Relaxed structures: BiVSe4

Biaxial strain was applied to BiVSe4 in the (0001) plane. Positive strain is tensile. Indices refer to the conventional cell of the ordered crystal (P-6m2). The atoms and the rest of the lattice relaxed, so that the only stress is the imposed one.

BiVSe4 (P-6m2), +0.5% biaxial strain in the (0001) plane, spin-polarized, relaxed in PBE+D3(BJ):
{"group": "P-6m2", "cell": {"a": 3.518, "c": 12.942}, "sites": [["Bi", "1d", "1/3", "2/3", 0.5], ["Se", "2g", 0, 0, 0.3415], ["Se", "2h", "1/3", "2/3", 0.1186], ["V", "1a", 0, 0, 0]]}

BiVSe4 (P-6m2), +1% biaxial strain in the (0001) plane, spin-polarized, relaxed in PBE+D3(BJ):
{"group": "P-6m2", "cell": {"a": 3.535, "c": 12.878}, "sites": [["Bi", "1d", "1/3", "2/3", 0.5], ["Se", "2g", 0, 0, 0.3416], ["Se", "2h", "1/3", "2/3", 0.1187], ["V", "1a", 0, 0, 0]]}

BiVSe4 (P-6m2), +1.5% biaxial strain in the (0001) plane, spin-polarized, relaxed in PBE+D3(BJ):
{"group": "P-6m2", "cell": {"a": 3.553, "c": 12.814}, "sites": [["Bi", "1d", "1/3", "2/3", 0.5], ["Se", "2g", 0, 0, 0.3417], ["Se", "2h", "1/3", "2/3", 0.1189], ["V", "1a", 0, 0, 0]]}

BiVSe4 (P-6m2), +1.5% biaxial strain in the (0001) plane, other dimensions held, spin-polarized, relaxed in PBE+D3(BJ):
{"group": "P-6m2", "cell": {"a": 3.553, "c": 12.996}, "sites": [["Bi", "1d", "1/3", "2/3", 0.5], ["Se", "2g", 0, 0, 0.3435], ["Se", "2h", "1/3", "2/3", 0.1176], ["V", "1a", 0, 0, 0]]}
